Crystal record: Ba5Ga2Al3Sn (P-6m2)

The starting structure is a calculated one from the Open Quantum Materials Database.

How was it computed?
The geometry is from r2SCAN (our DFT code, 500 eV cutoff) under symmetry constraints. Values from PBEsol (our DFT code), the machine-learned potential PET-MAD-S 1.6 and the hybrid HSE06 (our DFT code) follow a separate relaxation.

Computing times, on virtual CPUs of a shared AMD EPYC server
Method | k-points | One run
r2SCAN (our DFT code) | 6×6×3 | 54 s on 1 CPU
r2SCAN (VASP) | 6×6×3 | not given
PBEsol (our DFT code) | 6×6×3 | 30 s on 1 CPU
MS-B86bl (VASP) | 6×6×3 | not given
r2SCAN+SOC (our DFT code) | 6×6×3 | 81 s on 2 CPUs
HSE06 (our DFT code) | 6×6×3 | 83 s on 6 CPUs
HSE12 (our DFT code) | 6×6×3 | 70 s on 6 CPUs
PET-MAD-S 1.6 | n/a | under 1 s on 1 CPU
One run is the wall time to compute the 11-atom cell from scratch, at fixed geometry with those k-points, plus any analysis of its bands, orbitals and charges, which differs between methods.

HSE06 tends to make a metal's bands too wide and its moments too large, so a GGA is often nearer to measurement. The density of states is a broadened average over interpolated bands, and can be 20% or more from the value at the Fermi level itself.

Where are the atoms?
The crystal is hexagonal (P-6m2). Its primitive cell in fractional coordinates:
a, b, c = 5.989, 5.989, 11.196 Å; α, β, γ = 90°, 90°, 120°
Al 0.1743 0.3487 0.5
Al 0.1743 0.8257 0.5
Al 0.6513 0.8257 0.5
Ga 0 0 0.3232
Ga 0 0 0.6768
Sn 0.6667 0.3333 0
Ba 0 0 0
Ba 0.6667 0.3333 0.3265
Ba 0.6667 0.3333 0.6735
Ba 0.3333 0.6667 0.2014
Ba 0.3333 0.6667 0.7986

What does the calculation predict?
Property | Method and value
Formation energy (eV/atom) | r2SCAN gives −0.543, PBEsol gives −0.485, PET-MAD-S 1.6 gives −0.561, HSE06 gives −0.504
Bulk modulus (GPa) | PBEsol gives 35, PET-MAD-S 1.6 gives 34, HSE06 gives 33
Density of states within 0.4 eV of E_F (states/eV per atom) | r2SCAN gives 0.38, PBEsol gives 0.46, HSE06 gives 0.30
Shear modulus (GPa) | PBEsol gives 23, PET-MAD-S 1.6 gives 23, HSE06 gives 24

What is known of its stability?
At 0 K, PBEsol finds no imaginary vibration at the zone centre.